Orthorhombic Bi5As4Te from first principles

This crystal was derived from Sc5As4Te (Immm) by replacing Sc by Bi.

We optimised the atoms and lattice with plane-wave r2SCAN in VASP, keeping the symmetry. For comparison we relaxed it with PBEsol (VASP), the machine-learned potential PET-OMat-S and BEEF-vdW (VASP).

Computing times, on virtual CPUs of a shared Intel Xeon server
Method | k-points | One run
r2SCAN (VASP) | 8×8×8 | not given
r2SCAN (GPAW) | 8×8×8 | 41 min on 8 CPUs
PBEsol (VASP) | 8×8×8 | not given
BEEF-vdW (VASP) | 8×8×8 | not given
rSCAN (VASP) | 8×8×8 | not given
PET-OMat-S | n/a | under 1 s on 1 CPU
One run is the wall time to compute the 10-atom cell from scratch, at fixed geometry with those k-points, plus any analysis of its bands, orbitals and charges, which differs between methods.

A machine-learned potential finds that this structure, once disturbed, distorts and gains at least 22 meV per atom. BEEF-vdW is a GGA with nonlocal correlation for dispersion forces, fitted with surface chemistry in mind. The density of states is a broadened average over interpolated bands, and can be 20% or more from the value at the Fermi level itself.

Property | Method and value
Formation energy (eV/atom) | r2SCAN gives 0.010, PBEsol gives −0.010, PET-OMat-S gives 0.009, BEEF-vdW gives 0.019
Volume per atom (Å³) | r2SCAN gives 28.40, PBEsol gives 27.57, PET-OMat-S gives 28.72, BEEF-vdW gives 29.82
Density of states at E_F (states/eV per atom) | r2SCAN gives 0.36, PBEsol gives 0.37, BEEF-vdW gives 0.39

It has no band gap in r2SCAN, and the states at the Fermi level are mainly Bi p.

At 0 K, PET-OMat-S finds it unstable, with imaginary vibration at the zone centre (down to 91i cm⁻¹).

The crystal is orthorhombic (Immm). Its primitive cell in POSCAR format:
Bi5As4Te
1.0
-4.1698 0 0
0 6.0742 0
2.0849 -3.0371 -11.2143
Bi As Te
5 4 1
Direct
0 0 0
0.8065 0.8065 0.6131
0.1935 0.1935 0.3869
0.6141 0.6141 0.2282
0.3859 0.3859 0.7718
0.399 0.899 0.798
0.601 0.101 0.202
0.2022 0.7022 0.4044
0.7978 0.2978 0.5956
0 0.5 0